NbMoO5 (I4mm)

This crystal was built from TiMoO5 (I4mm; itself made from Ta2O5 by substitution) by replacing Ti by Hf, then replacing Hf by Nb.

Method
We optimised the atoms and lattice with plane-wave PBE, keeping the symmetry. For comparison we relaxed it with the machine-learned potential PET-OMat-S.

Computing times, on virtual CPUs of a shared Intel Xeon (Granite Rapids) server
Method | k-points | One run
PBE | 10×10×10 | 2.2 min on 1 CPU
r2SCAN | 10×10×10 | 2.4 min on 1 CPU
PET-OMat-S | n/a | under 1 s on 1 CPU
One run is the wall time to compute the 7-atom cell from scratch, at fixed geometry with those k-points, plus any analysis of its bands, orbitals and charges, which differs between methods.

A machine-learned potential finds that this structure, once disturbed, distorts and gains at least 79 meV per atom. The density of states is a broadened average over interpolated bands, and can be 20% or more from the value at the Fermi level itself.

Structure
The crystal is tetragonal (I4mm). Its primitive cell in fractional coordinates:
a, b, c = 5.982, 5.982, 5.982 Å; α, β, γ = 127.87°, 127.87°, 76.83°
O 0.0043 0.0043 0
O 0.4952 0.0019 0
O 0.0019 0.4952 0
O 0.0019 0.0019 0.5067
O 0.4952 0.4952 0.4933
Nb 0.8008 0.8008 0
Mo 0.2007 0.2007 0

Properties
Property | Method and value
Formation energy (eV/atom) | PBE gives −2.166
Volume per atom (Å³) | PBE gives 18.50, PET-OMat-S gives 18.89
Density of states at E_F (states/eV per atom) | PBE gives 0.29

It has no band gap in PBE, and the states at the Fermi level are mainly Mo d and Nb d.

Stability
At 0 K, PET-OMat-S finds it unstable, with imaginary vibration at the zone centre (down to 529i cm⁻¹).